Relaxed structures: SrCu2O2

Superlattices of SrCu2O2 and SrLi2O2 were built with (001) interfaces. Each has n planes of Cu and then n of Li, and n was varied. Each stands free: its atoms and lattice relaxed, so the two kinds of layer share one in-plane lattice. The two pure crystals are given unstrained, in the same structure.

SrCu2O2 (I41/amd), relaxed in HSE06 (VASP):
{"group": "I4_1/amd", "origin": 2, "cell": {"a": 5.499, "c": 9.834}, "sites": [["Cu", "8c", 0, 0, 0], ["O", "8e", 0, 0.25, 0.1253], ["Sr", "4b", 0, 0.25, 0.375]]}

SrCu2O2 (I41/amd), relaxed in PBEsol (Quantum ESPRESSO):
{"group": "I4_1/amd", "origin": 2, "cell": {"a": 5.408, "c": 9.751}, "sites": [["Cu", "8c", 0, 0, 0], ["O", "8e", 0, 0.25, 0.1265], ["Sr", "4b", 0, 0.25, 0.375]]}

SrCu2O2 (I41/amd), relaxed in vdW-DF2 (VASP):
{"group": "I4_1/amd", "origin": 2, "cell": {"a": 5.682, "c": 10.01}, "sites": [["Cu", "8c", 0, 0, 0], ["O", "8e", 0, 0.25, 0.1248], ["Sr", "4b", 0, 0.25, 0.375]]}

SrLiCuO2 (Imma), 1 + 1 superlattice, relaxed in PBEsol (Quantum ESPRESSO):
{"group": "Imma", "cell": {"a": 5.119, "b": 5.497, "c": 9.871}, "sites": [["Cu", "4d", 0.25, 0.25, 0.75], ["Li", "4a", 0, 0, 0], ["O", "4e", 0, 0.25, 0.1212], ["O", "4e", 0, 0.25, 0.6174], ["Sr", "4e", 0, 0.25, 0.3665]]}

SrLiCuO2 (Imma), 1 + 1 superlattice, relaxed in r2SCAN (VASP):
{"group": "Imma", "cell": {"a": 5.168, "b": 5.531, "c": 9.938}, "sites": [["Cu", "4d", 0.25, 0.25, 0.75], ["Li", "4a", 0, 0, 0], ["O", "4e", 0, 0.25, 0.1197], ["O", "4e", 0, 0.25, 0.6183], ["Sr", "4e", 0, 0.25, 0.367]]}

SrLiCuO2 (Imma), 1 + 1 superlattice, relaxed in vdW-DF2 (VASP):
{"group": "Imma", "cell": {"a": 5.374, "b": 5.667, "c": 10.056}, "sites": [["Cu", "4d", 0.25, 0.25, 0.75], ["Li", "4a", 0, 0, 0], ["O", "4e", 0, 0.25, 0.1168], ["O", "4e", 0, 0.25, 0.6184], ["Sr", "4e", 0, 0.25, 0.3672]]}

SrLiCuO2 (P-4m2), 2 + 2 superlattice, relaxed in PBEsol (Quantum ESPRESSO):
{"group": "P-4m2", "cell": {"a": 5.315, "c": 9.815}, "sites": [["Cu", "4j", 0, 0.2437, 0.1197], ["Li", "4k", 0.2413, 0.5, 0.3668], ["O", "2e", 0, 0, 0.2534], ["O", "2f", 0.5, 0.5, 0.2501], ["O", "2g", 0, 0.5, 0.4993], ["O", "2g", 0, 0.5, 0.9962], ["Sr", "1b", 0.5, 0.5, 0], ["Sr", "1d", 0, 0, 0.5], ["Sr", "2g", 0, 0.5, 0.7473]]}

SrLiCuO2 (P-4m2), 2 + 2 superlattice, relaxed in r2SCAN (VASP):
{"group": "P-4m2", "cell": {"a": 5.358, "c": 9.889}, "sites": [["Cu", "4j", 0, 0.2441, 0.1197], ["Li", "4k", 0.2424, 0.5, 0.3676], ["O", "2e", 0, 0, 0.2523], ["O", "2f", 0.5, 0.5, 0.2517], ["O", "2g", 0, 0.5, 0.4977], ["O", "2g", 0, 0.5, 0.9967], ["Sr", "1b", 0.5, 0.5, 0], ["Sr", "1d", 0, 0, 0.5], ["Sr", "2g", 0, 0.5, 0.7471]]}

SrLiCuO2 (P-4m2), 2 + 2 superlattice, relaxed in vdW-DF2 (VASP):
{"group": "P-4m2", "cell": {"a": 5.532, "c": 10.026}, "sites": [["Cu", "4j", 0, 0.2488, 0.1243], ["Li", "4k", 0.2428, 0.5, 0.3689], ["O", "2e", 0, 0, 0.254], ["O", "2f", 0.5, 0.5, 0.2566], ["O", "2g", 0, 0.5, 0.4945], ["O", "2g", 0, 0.5, 0.9979], ["Sr", "1b", 0.5, 0.5, 0], ["Sr", "1d", 0, 0, 0.5], ["Sr", "2g", 0, 0.5, 0.7449]]}

SrLi2O2 (I41/amd), unstable to distortion according to a learned potential, relaxed in PBEsol (Quantum ESPRESSO):
{"group": "I4_1/amd", "origin": 2, "cell": {"a": 5.176, "c": 9.981}, "sites": [["Li", "8c", 0, 0, 0], ["O", "8e", 0, 0.25, 0.127], ["Sr", "4b", 0, 0.25, 0.375]]}

SrLi2O2 (I41/amd), unstable to distortion according to a learned potential, relaxed in r2SCAN (VASP):
{"group": "I4_1/amd", "origin": 2, "cell": {"a": 5.22, "c": 10.021}, "sites": [["Li", "8c", 0, 0, 0], ["O", "8e", 0, 0.25, 0.1255], ["Sr", "4b", 0, 0.25, 0.375]]}

SrLi2O2 (I41/amd), unstable to distortion according to a learned potential, relaxed in vdW-DF2 (VASP):
{"group": "I4_1/amd", "origin": 2, "cell": {"a": 5.349, "c": 10.075}, "sites": [["Li", "8c", 0, 0, 0], ["O", "8e", 0, 0.25, 0.1218], ["Sr", "4b", 0, 0.25, 0.375]]}
